Relaxed structures: In4TeSe2S

In In4TeSe2S, one In atom in 16 (site 4 of 8) was replaced by Ge, Sn or Pb. All runs used one cell of 32 atoms, in which the atoms and the lattice relaxed.

In4TeSe2S (Pm), relaxed in optPBE-vdW (VASP):
{"group": "Pm", "cell": {"a": 7.172, "b": 4.152, "c": 17.358, "beta": 90.92}, "sites": [["In", "1a", 0.009, 0, 0.5828], ["In", "1a", 0.6661, 0, 0.9179], ["In", "1a", 0.6729, 0, 0.082], ["In", "1a", 0.9938, 0, 0.4201], ["In", "1b", 0.1579, 0.5, 0.9175], ["In", "1b", 0.1634, 0.5, 0.0812], ["In", "1b", 0.5022, 0.5, 0.5808], ["In", "1b", 0.5025, 0.5, 0.4176], ["S", "1b", 0.8261, 0.5, 0.8554], ["S", "1b", 0.8367, 0.5, 0.1447], ["Se", "1a", 0.3255, 0, 0.8453], ["Se", "1a", 0.3379, 0, 0.1533], ["Se", "1a", 0.6638, 0, 0.345], ["Se", "1b", 0.176, 0.5, 0.655], ["Te", "1a", 0.6739, 0, 0.6697], ["Te", "1b", 0.1592, 0.5, 0.3317]]}

In4TeSe2S (Pm), relaxed in r2SCAN+rVV10 (our DFT code):
{"group": "Pm", "cell": {"a": 7.014, "b": 4.062, "c": 17.07, "beta": 90.87}, "sites": [["In", "1a", 0.0092, 0, 0.5829], ["In", "1a", 0.6659, 0, 0.9175], ["In", "1a", 0.6724, 0, 0.0814], ["In", "1a", 0.9941, 0, 0.4205], ["In", "1b", 0.1583, 0.5, 0.9179], ["In", "1b", 0.1633, 0.5, 0.0813], ["In", "1b", 0.5018, 0.5, 0.5806], ["In", "1b", 0.5031, 0.5, 0.4178], ["S", "1b", 0.8265, 0.5, 0.8548], ["S", "1b", 0.8357, 0.5, 0.1449], ["Se", "1a", 0.3253, 0, 0.8454], ["Se", "1a", 0.3379, 0, 0.1532], ["Se", "1a", 0.6642, 0, 0.345], ["Se", "1b", 0.1757, 0.5, 0.6553], ["Te", "1a", 0.6735, 0, 0.67], ["Te", "1b", 0.1596, 0.5, 0.3315]]}

Ge substituting for In (site 4 of 8) in In4TeSe2S (Pm), 1 in 16, spin-polarized, relaxed in r2SCAN+D3(BJ) (our DFT code):
32
Lattice="7.0333 4.0676 -0.0423 -7.0333 4.0676 0.0423 -0.1092 4.0676 17.0268" pbc="T T T"
In -1.137 2.034 1.287
In -4.71 4.058 1.444
In 2.323 4.077 1.402
In -1.121 6.101 1.42
S 1.17 2.034 2.417
S 1.189 6.101 2.491
Se -2.313 4.051 2.605
Se 4.721 4.084 2.563
Te 2.27 4.064 5.611
Te 2.27 8.139 5.611
Se 5.767 6.101 5.841
Se -1.264 6.101 5.885
In -0.104 4.066 7.106
In 3.463 6.101 7.119
In -0.104 8.137 7.106
In -3.566 6.101 7.168
In -0.023 4.065 9.879
In -3.605 6.101 9.948
In 3.425 6.101 9.9
In -0.023 8.138 9.879
Se 2.284 4.068 11.149
Se 2.284 8.135 11.149
Te -1.201 6.101 11.396
Te -1.21 10.169 11.399
Se 4.588 8.159 14.446
Se -2.445 8.112 14.488
S 1.071 10.169 14.534
S 1.04 6.101 14.608
Ge -1.216 6.101 15.511
In 2.201 8.155 15.644
In -4.832 8.115 15.686
In -1.217 10.169 15.668

Ge substituting for In (site 4 of 8) in In4TeSe2S (Pm), 1 in 16, spin-polarized, relaxed in rVV10 (our DFT code):
32
Lattice="7.1837 4.1576 -0.0476 -7.1837 4.1576 0.0476 -0.1254 4.1576 16.8666" pbc="T T T"
In -1.154 2.079 1.349
In 2.378 4.162 1.417
In -4.805 4.153 1.465
In -1.141 6.236 1.457
S 1.212 2.079 2.467
S 1.225 6.236 2.517
Se 4.821 4.164 2.626
Se -2.363 4.151 2.674
Te -4.875 4.161 5.535
Te 2.308 4.154 5.488
Se 5.874 6.236 5.7
Se -1.307 6.236 5.752
In -0.121 4.155 6.992
In 3.525 6.236 7.017
In -0.121 8.318 6.992
In -3.656 6.236 7.07
In -0.027 4.152 9.814
In 3.488 6.236 9.85
In -0.027 8.32 9.814
In -3.693 6.236 9.902
Se 2.322 4.158 11.124
Se 2.322 8.315 11.124
Te -1.228 6.236 11.346
Te -1.238 10.394 11.356
Se 4.679 8.337 14.222
Se -2.504 8.294 14.27
S 1.081 10.394 14.326
S 1.035 6.236 14.396
Ge -1.259 6.236 15.346
In 2.234 8.335 15.443
In -4.95 8.295 15.491
In -1.251 10.394 15.492

Ge substituting for In (site 4 of 8) in In4TeSe2S (Pm), 1 in 16, spin-polarized, relaxed in optPBE-vdW (VASP):
32
Lattice="7.181 4.1543 -0.0482 -7.181 4.1543 0.0482 -0.1242 4.1543 17.312" pbc="T T T"
In -1.161 2.077 1.346
In 2.374 4.158 1.42
In -4.807 4.151 1.468
In -1.148 6.231 1.455
S 1.21 2.077 2.466
S 1.219 6.231 2.517
Se 4.811 4.158 2.625
Se -2.37 4.151 2.673
Te 2.31 4.152 5.701
Te 2.31 8.31 5.701
Se 5.882 6.231 5.93
Se -1.296 6.231 5.981
In -0.11 4.152 7.223
In 3.529 6.231 7.231
In -0.11 8.311 7.223
In -3.649 6.231 7.282
In -0.026 4.151 10.048
In -0.026 8.312 10.048
In -3.681 6.231 10.115
In 3.499 6.231 10.065
Se 2.331 4.154 11.335
Se 2.331 8.309 11.335
Te -1.228 6.231 11.584
Te -1.234 10.386 11.592
Se -2.507 8.284 14.715
Se 4.674 8.333 14.666
S 1.028 6.231 14.843
S 1.072 10.386 14.776
Ge -1.263 6.231 15.782
In -4.951 8.289 15.94
In 2.23 8.328 15.892
In -1.261 10.386 15.934

Ge substituting for In (site 4 of 8) in In4TeSe2S (Pm), 1 in 16, spin-polarized, relaxed in HSE06+D3(BJ) (our DFT code):
32
Lattice="6.9636 4.0191 -0.0377 -6.9636 4.0191 0.0377 -0.1002 4.0191 16.4865" pbc="T T T"
In -1.137 2.01 1.248
In -4.674 4.008 1.431
In 2.29 4.03 1.394
In -1.115 6.029 1.408
S 1.136 2.01 2.399
Se 4.67 4.043 2.546
S 1.166 6.029 2.487
Se -2.294 3.995 2.583
Te -4.706 4.026 5.408
Te 2.257 4.012 5.371
Se -1.25 6.029 5.618
Se 5.711 6.029 5.579
In -0.1 4.017 6.84
In -0.1 8.04 6.84
In -3.519 6.029 6.925
In 3.436 6.029 6.875
In -0.011 4.014 9.587
In 3.39 6.029 9.632
In -0.011 8.043 9.587
In -3.567 6.029 9.68
Se 2.259 4.02 10.886
Se 2.259 8.038 10.886
Te -1.176 6.029 11.099
Te -1.191 10.048 11.102
Se 4.548 8.067 13.93
Se -2.415 8.009 13.968
S 1.073 10.048 13.998
S 1.065 6.029 14.072
Ge -1.181 6.029 14.964
In 2.189 8.06 15.119
In -1.19 10.048 15.14
In -4.774 8.017 15.157

Sn substituting for In (site 4 of 8) in In4TeSe2S (Pm), 1 in 16, spin-polarized, relaxed in r2SCAN+D3(BJ) (our DFT code):
32
Lattice="7.0675 4.0812 -0.0613 -7.0675 4.0812 0.0613 -0.1536 4.0812 17.0706" pbc="T T T"
In -1.179 2.041 1.446
In 2.329 4.077 1.412
In -1.151 6.122 1.438
In -4.738 4.086 1.473
S 1.184 2.041 2.458
S 1.186 6.122 2.46
Se 4.71 4.053 2.619
Se -2.357 4.109 2.68
Te 2.253 4.083 5.629
Te 2.253 8.161 5.629
Se 5.772 6.122 5.85
Se -1.292 6.122 5.907
In -0.127 4.082 7.122
In 3.463 6.122 7.13
In -0.127 8.162 7.122
In -3.602 6.122 7.182
In -0.034 4.078 9.895
In 3.431 6.122 9.913
In -0.034 8.165 9.895
In -3.638 6.122 9.964
Se 2.285 4.078 11.148
Se 2.285 8.166 11.148
Te -1.223 6.122 11.405
Te -1.219 10.203 11.411
Se 4.506 8.098 14.392
S 1.161 6.122 14.539
Se -2.561 8.227 14.454
S 1.024 10.203 14.616
Sn -1.247 6.122 15.542
In -4.885 8.153 15.747
In 2.182 8.172 15.685
In -1.288 10.203 15.716

Sn substituting for In (site 4 of 8) in In4TeSe2S (Pm), 1 in 16, spin-polarized, relaxed in rVV10 (our DFT code):
32
Lattice="7.2175 4.1711 -0.0633 -7.2175 4.1711 0.0633 -0.1631 4.1711 16.9131" pbc="T T T"
In 2.389 4.165 1.427
In -1.176 2.086 1.501
In -4.828 4.177 1.49
In -1.163 6.257 1.474
S 1.246 2.086 2.513
S 1.226 6.257 2.494
Se 4.815 4.136 2.675
Se -2.402 4.206 2.739
Te 2.295 4.176 5.509
Te 2.295 8.338 5.509
Se 5.882 6.257 5.716
Se -1.331 6.257 5.775
In -0.14 4.172 7.01
In 3.527 6.257 7.034
In -0.14 8.342 7.01
In -3.69 6.257 7.081
In -0.036 4.167 9.832
In -0.036 8.346 9.832
In -3.726 6.257 9.915
In 3.499 6.257 9.869
Se 2.323 4.167 11.125
Se 2.323 8.346 11.125
Te -1.25 6.257 11.357
Te -1.242 10.428 11.37
Se 4.595 8.266 14.173
Se -2.622 8.419 14.237
S 1.146 6.257 14.343
S 1.04 10.428 14.407
Sn -1.3 6.257 15.375
In 2.218 8.352 15.49
In -1.315 10.428 15.543
In -5 8.333 15.553

Sn substituting for In (site 4 of 8) in In4TeSe2S (Pm), 1 in 16, spin-polarized, relaxed in optPBE-vdW (VASP):
32
Lattice="7.2114 4.1695 -0.0653 -7.2114 4.1695 0.0653 -0.164 4.1695 17.3543" pbc="T T T"
In 2.397 4.162 1.427
In -1.17 2.085 1.516
In -4.815 4.177 1.492
In -1.158 6.254 1.469
S 1.258 2.085 2.514
S 1.232 6.254 2.489
Se 4.815 4.128 2.677
Se -2.396 4.211 2.742
Te 2.287 4.174 5.719
Te 2.287 8.335 5.719
Se 5.877 6.254 5.94
Se -1.331 6.254 6.004
In -0.14 4.17 7.237
In 3.519 6.254 7.244
In -0.14 8.338 7.237
In -3.693 6.254 7.296
In -0.045 4.166 10.063
In -3.722 6.254 10.131
In 3.496 6.254 10.08
In -0.045 8.342 10.063
Se 2.322 4.166 11.336
Se 2.322 8.342 11.336
Te -1.256 6.254 11.592
Te -1.249 10.424 11.602
Se 4.595 8.266 14.607
Se -2.616 8.412 14.672
S 1.128 6.254 14.788
S 1.039 10.424 14.849
Sn -1.309 6.254 15.822
In 2.217 8.345 15.928
In -4.994 8.333 15.993
In -1.317 10.424 15.976

Sn substituting for In (site 4 of 8) in In4TeSe2S (Pm), 1 in 16, spin-polarized, relaxed in HSE06+D3(BJ) (our DFT code):
32
Lattice="6.9982 4.0298 -0.0587 -6.9982 4.0298 0.0587 -0.1504 4.0298 16.5345" pbc="T T T"
In -1.197 2.015 1.377
In 2.288 4.025 1.405
In -1.157 6.045 1.426
In -4.71 4.034 1.464
S 1.135 2.015 2.434
S 1.153 6.045 2.458
Se 4.65 4.011 2.598
Se -2.348 4.049 2.657
Te 2.238 4.03 5.394
Te 2.238 8.059 5.394
Se -1.275 6.045 5.643
Se 5.713 6.045 5.594
In -0.123 4.03 6.863
In -3.553 6.045 6.939
In 3.435 6.045 6.894
In -0.123 8.059 6.863
In -0.025 4.025 9.61
In -0.025 8.064 9.61
In -3.6 6.045 9.697
In 3.397 6.045 9.653
Se 2.258 4.023 10.886
Se 2.258 8.066 10.886
Te -1.201 6.045 11.118
Te -1.2 10.074 11.123
Se 4.457 7.999 13.879
Se -2.541 8.12 13.938
S 1.222 6.045 13.996
S 1.017 10.074 14.092
Sn -1.193 6.045 14.973
In -4.828 8.046 15.229
In 2.17 8.073 15.171
In -1.274 10.074 15.194

Pb substituting for In (site 4 of 8) in In4TeSe2S (Pm), 1 in 16, spin-polarized, relaxed in r2SCAN+D3(BJ) (our DFT code):
32
Lattice="7.0747 4.0861 -0.0723 -7.0747 4.0861 0.0723 -0.179 4.0861 17.1074" pbc="T T T"
In 2.339 4.078 1.379
In -1.154 6.129 1.412
In -4.736 4.095 1.451
In -1.176 2.043 1.643
S 1.194 6.129 2.425
S 1.239 2.043 2.497
Se 4.693 4.011 2.655
Se -2.382 4.162 2.728
Te 2.238 4.091 5.644
Te 2.238 8.167 5.644
Se -1.309 6.129 5.927
Se 5.763 6.129 5.861
In -0.141 4.089 7.14
In 3.452 6.129 7.145
In -0.141 8.169 7.14
In -3.621 6.129 7.2
In -0.049 4.086 9.913
In 3.426 6.129 9.928
In -0.049 8.172 9.913
In -3.654 6.129 9.982
Se 2.275 4.082 11.153
Se 2.275 8.176 11.153
Te -1.238 6.129 11.425
Te -1.226 10.215 11.428
Se 4.466 8.078 14.364
Se -2.609 8.267 14.436
S 1.175 6.129 14.516
S 0.997 10.215 14.675
Pb -1.282 6.129 15.669
In 2.174 8.156 15.681
In -1.347 10.215 15.718
In -4.901 8.189 15.753

Pb substituting for In (site 4 of 8) in In4TeSe2S (Pm), 1 in 16, spin-polarized, relaxed in rVV10 (our DFT code):
32
Lattice="7.2328 4.1781 -0.0663 -7.2328 4.1781 0.0663 -0.1704 4.1781 16.9202" pbc="T T T"
In 2.386 4.175 1.397
In -1.162 6.267 1.443
In -4.847 4.181 1.463
In -1.184 2.089 1.694
S 1.283 2.089 2.542
S 1.226 6.267 2.475
Se 4.796 4.096 2.702
Se -2.437 4.26 2.768
Te 2.299 4.185 5.512
Te 2.299 8.35 5.512
Se 5.897 6.267 5.721
Se -1.333 6.267 5.776
In -0.139 4.182 7.013
In 3.536 6.267 7.035
In -0.139 8.352 7.013
In -3.696 6.267 7.08
In -0.036 4.179 9.835
In -0.036 8.355 9.835
In -3.729 6.267 9.915
In 3.511 6.267 9.871
Se 2.33 4.173 11.115
Se 2.33 8.361 11.115
Te -1.253 6.267 11.362
Te -1.238 10.445 11.365
Se 4.579 8.256 14.141
Se -2.654 8.456 14.207
S 1.175 6.267 14.305
S 1.031 10.445 14.425
Pb -1.322 6.267 15.478
In 2.219 8.346 15.46
In -5.013 8.366 15.526
In -1.349 10.445 15.514

Pb substituting for In (site 4 of 8) in In4TeSe2S (Pm), 1 in 16, spin-polarized, relaxed in optPBE-vdW (VASP):
32
Lattice="7.225 4.1753 -0.0679 -7.225 4.1753 0.0679 -0.1695 4.1753 17.3632" pbc="T T T"
In 2.396 4.168 1.403
In -1.161 6.263 1.443
In -4.829 4.182 1.471
In -1.179 2.088 1.684
S 1.289 2.088 2.545
S 1.231 6.263 2.471
Se 4.798 4.091 2.707
Se -2.427 4.26 2.775
Te 2.295 4.18 5.723
Te 2.295 8.346 5.723
Se 5.893 6.263 5.946
Se -1.329 6.263 6.006
In -0.135 4.179 7.24
In 3.529 6.263 7.246
In -0.135 8.347 7.24
In -3.694 6.263 7.296
In -0.041 4.175 10.066
In -3.722 6.263 10.132
In 3.509 6.263 10.082
In -0.041 8.351 10.066
Se 2.331 4.171 11.329
Se 2.331 8.355 11.329
Te -1.255 6.263 11.595
Te -1.243 10.438 11.599
Se 4.569 8.239 14.57
Se -2.656 8.462 14.638
S 1.161 6.263 14.757
S 1.03 10.438 14.879
Pb -1.341 6.263 15.901
In 2.221 8.334 15.908
In -5.004 8.367 15.976
In -1.355 10.438 15.955

Pb substituting for In (site 4 of 8) in In4TeSe2S (Pm), 1 in 16, spin-polarized, relaxed in r2SCAN+rVV10 (our DFT code):
32
Lattice="7.0635 4.082 -0.0671 -7.0635 4.082 0.0671 -0.1665 4.082 17.07" pbc="T T T"
In 2.34 4.073 1.386
In -1.145 6.123 1.414
In -4.724 4.091 1.453
In -1.169 2.041 1.622
S 1.198 6.123 2.437
S 1.236 2.041 2.506
Se 4.694 4.008 2.661
Se -2.37 4.156 2.728
Te 2.242 4.087 5.622
Te 2.242 8.158 5.622
Se 5.759 6.123 5.84
Se -1.3 6.123 5.899
In -0.136 4.085 7.12
In 3.452 6.123 7.131
In -0.136 8.161 7.12
In -3.609 6.123 7.178
In -0.043 4.083 9.891
In 3.427 6.123 9.914
In -0.043 8.163 9.891
In -3.643 6.123 9.96
Se 2.276 4.078 11.142
Se 2.276 8.168 11.142
Te -1.23 6.123 11.409
Te -1.216 10.205 11.41
Se 4.467 8.053 14.324
Se -2.597 8.275 14.391
S 1.168 6.123 14.489
S 1.014 10.205 14.631
Pb -1.293 6.123 15.619
In 2.18 8.146 15.652
In -4.884 8.182 15.719
In -1.324 10.205 15.686

Pb substituting for In (site 4 of 8) in In4TeSe2S (Pm), 1 in 16, spin-polarized, relaxed in HSE06+D3(BJ) (our DFT code):
32
Lattice="7.0022 4.0378 -0.0603 -7.0022 4.0378 0.0603 -0.1539 4.0378 16.5602" pbc="T T T"
In -4.7 4.042 1.437
In 2.302 4.034 1.376
In -1.147 6.057 1.397
In -1.167 2.019 1.57
S 1.166 6.057 2.429
S 1.208 2.019 2.48
Se 4.64 3.976 2.63
Se -2.362 4.1 2.69
Te 2.231 4.046 5.405
Te 2.231 8.067 5.405
Se 5.711 6.057 5.606
Se -1.282 6.057 5.653
In -0.131 4.041 6.874
In -3.566 6.057 6.94
In 3.43 6.057 6.911
In -0.131 8.072 6.874
In -0.032 4.037 9.619
In -0.032 8.077 9.619
In -3.606 6.057 9.699
In 3.398 6.057 9.67
Se 2.255 4.029 10.888
Se 2.255 8.085 10.888
Te -1.209 6.057 11.125
Te -1.197 10.094 11.13
Se 4.442 7.989 13.855
Se -2.561 8.162 13.915
S 1.225 6.057 13.98
S 1.013 10.094 14.126
Pb -1.216 6.057 15.107
In -4.829 8.08 15.22
In 2.173 8.071 15.16
In -1.301 10.094 15.184
